Computed properties of Mg5ZnS2Te4 (P3m1)

Mg5ZnS2Te4 was derived from Cd5ZnS2Te4 (P3m1; itself made from CdTe by substitution) by replacing Cd by Mg.

Method
Structure relaxed by PBEsol in the program VASP. Relaxed separately: the hybrid HSE06 (VASP) and the machine-learned potential PET-MAD-S 1.6.

Computing times, on virtual CPUs of a shared Intel Xeon server
Method | k-points | One run
PBEsol (VASP) | 7×7×1 | 1.8 min on 1 CPU
HSE06 (VASP) | 4×4×1 | 80 s on 12 CPUs
PET-MAD-S 1.6 | n/a | under 1 s on 1 CPU
One run is the wall time to compute the 12-atom cell from scratch, at fixed geometry with those k-points, plus any analysis of its bands, orbitals and charges, which differs between methods. Semilocal runs correct the energies, forces and stresses of HSE06 (VASP) for a coarse k-mesh, and a single run's time leaves them out.

Spin-orbit coupling is left out of the properties listed below, though the crystal holds Te. The formation energy's elemental references include the S8 molecule. The HSE06 k-mesh is coarse, which can put its gap about 0.1 eV off.

Structure
The crystal is trigonal (P3m1). Its primitive cell in extended XYZ format, in Å:
12
Lattice="4.3103 0 0 -2.1551 3.7328 0 0 0 21.3412" pbc="T T T"
S 0 0 2.589
S 0 0 13.407
Zn 0 0 0.264
Mg 0 2.489 3.174
Mg 2.155 1.244 7.068
Mg 0 0 10.965
Mg 0 2.489 14.022
Mg 2.155 1.244 17.91
Te 0 2.489 5.96
Te 2.155 1.244 9.848
Te 0 2.489 16.804
Te 2.155 1.244 20.701

Zn has 1 S at 2.32 and 3 Te at 2.65 Å.

Stability
At 0 K, PBEsol finds a vibration that is very soft or unstable, though PBEsol in the program GPAW finds no imaginary vibration at the zone centre.

Properties
Property | PBEsol | HSE06 | PET-MAD-S 1.6
Band gap (eV) | 1.54 | 2.49 | n/a
Formation energy (eV/atom) | −0.891 | −1.074 | −1.137
Volume per atom (Å³) | 28.61 | 28.96 | 28.90
Bulk modulus (GPa) | 43 | n/a | 42
Harmonic-mean electron mass (m_e) | 0.190 | n/a | n/a
Harmonic-mean hole mass (m_e) | 0.46 | n/a | n/a

In PBEsol the gap is direct; the valence edge is mainly Te p; the conduction edge is mainly Mg s, S s and Te s.